Relaxed structures: PbSnO3

In PbSnO3, every O atom was replaced by S or Se. Each began in the structure of PbSnO3, and the atoms and the lattice relaxed within its symmetry.

PbSnO3 (P4/mbm), unstable to distortion according to a learned potential, relaxed in rSCAN (VASP):
{"group": "P4/mbm", "cell": {"a": 5.681, "c": 4.132}, "sites": [["O", "2b", 0, 0, 0.5], ["O", "4g", 0.2012, 0.7012, 0], ["Pb", "2c", 0, 0.5, 0.5], ["Sn", "2a", 0, 0, 0]]}

PbSnO3 (P4/mbm), unstable to distortion according to a learned potential, relaxed in AM05 (SIESTA):
{"group": "P4/mbm", "cell": {"a": 5.72, "c": 4.223}, "sites": [["O", "2b", 0, 0, 0.5], ["O", "4g", 0.1916, 0.6916, 0], ["Pb", "2c", 0, 0.5, 0.5], ["Sn", "2a", 0, 0, 0]]}

PbSnS3 (P4/mbm), unstable to distortion according to a learned potential, relaxed in PBEsol (VASP):
{"group": "P4/mbm", "cell": {"a": 6.681, "c": 5.23}, "sites": [["Pb", "2c", 0, 0.5, 0.5], ["S", "2b", 0, 0, 0.5], ["S", "4g", 0.1652, 0.6652, 0], ["Sn", "2a", 0, 0, 0]]}

PbSnS3 (P4/mbm), unstable to distortion according to a learned potential, relaxed in rSCAN (VASP):
{"group": "P4/mbm", "cell": {"a": 6.727, "c": 5.227}, "sites": [["Pb", "2c", 0, 0.5, 0.5], ["S", "2b", 0, 0, 0.5], ["S", "4g", 0.169, 0.669, 0], ["Sn", "2a", 0, 0, 0]]}

PbSnS3 (P4/mbm), unstable to distortion according to a learned potential, relaxed in AM05 (SIESTA):
{"group": "P4/mbm", "cell": {"a": 6.716, "c": 5.296}, "sites": [["Pb", "2c", 0, 0.5, 0.5], ["S", "2b", 0, 0, 0.5], ["S", "4g", 0.1615, 0.6615, 0], ["Sn", "2a", 0, 0, 0]]}

PbSnSe3 (P4/mbm), unstable to distortion according to a learned potential, relaxed in PBEsol (VASP):
{"group": "P4/mbm", "cell": {"a": 7.004, "c": 5.62}, "sites": [["Pb", "2c", 0, 0.5, 0.5], ["Se", "2b", 0, 0, 0.5], ["Se", "4g", 0.1362, 0.6362, 0], ["Sn", "2a", 0, 0, 0]]}

PbSnSe3 (P4/mbm), unstable to distortion according to a learned potential, relaxed in rSCAN (VASP):
{"group": "P4/mbm", "cell": {"a": 7.054, "c": 5.54}, "sites": [["Pb", "2c", 0, 0.5, 0.5], ["Se", "2b", 0, 0, 0.5], ["Se", "4g", 0.1614, 0.6614, 0], ["Sn", "2a", 0, 0, 0]]}

PbSnSe3 (P4/mbm), unstable to distortion according to a learned potential, relaxed in AM05 (SIESTA):
{"group": "P4/mbm", "cell": {"a": 7.057, "c": 5.655}, "sites": [["Pb", "2c", 0, 0.5, 0.5], ["Se", "2b", 0, 0, 0.5], ["Se", "4g", 0.1388, 0.6388, 0], ["Sn", "2a", 0, 0, 0]]}
